Relaxed structures: ScMnNi2P2

Biaxial strain was applied to ScMnNi2P2 in the (001) plane. Positive strain is tensile. Indices refer to the conventional cell of the ordered crystal (Pmn21). The atoms and the rest of the lattice relaxed, so that the only stress is the imposed one.

ScMnNi2P2 (Pmn21), +1% biaxial strain in the (001) plane, spin-polarized, relaxed in PBEsol (VASP):
{"group": "Pmn2_1", "cell": {"a": 3.648, "b": 6.056, "c": 6.833}, "sites": [["Mn", "2a", 0, 0.2778, 0.3252], ["Ni", "2a", 0, 0.3855, 0.9435], ["Ni", "2a", 0, 0.8986, 0.5583], ["P", "2a", 0, 0.0049, 0.8728], ["P", "2a", 0, 0.5309, 0.6209], ["Sc", "2a", 0, 0.7678, 0.1792]]}

ScMnNi2P2 (Pmn21), +2% biaxial strain in the (001) plane, spin-polarized, relaxed in PBEsol (VASP):
{"group": "Pmn2_1", "cell": {"a": 3.685, "b": 6.116, "c": 6.79}, "sites": [["Mn", "2a", 0, 0.2757, 0.3241], ["Ni", "2a", 0, 0.3853, 0.944], ["Ni", "2a", 0, 0.8977, 0.559], ["P", "2a", 0, 0.0077, 0.874], ["P", "2a", 0, 0.5301, 0.6194], ["Sc", "2a", 0, 0.7664, 0.1794]]}

ScMnNi2P2 (Pmn21), +3% biaxial strain in the (001) plane, spin-polarized, relaxed in PBEsol (VASP):
{"group": "Pmn2_1", "cell": {"a": 3.721, "b": 6.176, "c": 6.748}, "sites": [["Mn", "2a", 0, 0.2736, 0.323], ["Ni", "2a", 0, 0.3853, 0.9444], ["Ni", "2a", 0, 0.8966, 0.5597], ["P", "2a", 0, 0.0102, 0.8752], ["P", "2a", 0, 0.5293, 0.618], ["Sc", "2a", 0, 0.765, 0.1796]]}

ScMnNi2P2 (Pmn21), +3% biaxial strain in the (001) plane, other dimensions held, spin-polarized, relaxed in PBEsol (VASP):
{"group": "Pmn2_1", "cell": {"a": 3.721, "b": 6.176, "c": 6.878}, "sites": [["Mn", "2a", 0, 0.2746, 0.3229], ["Ni", "2a", 0, 0.3847, 0.9447], ["Ni", "2a", 0, 0.8959, 0.5602], ["P", "2a", 0, 0.009, 0.8745], ["P", "2a", 0, 0.5287, 0.6182], ["Sc", "2a", 0, 0.7668, 0.1794]]}
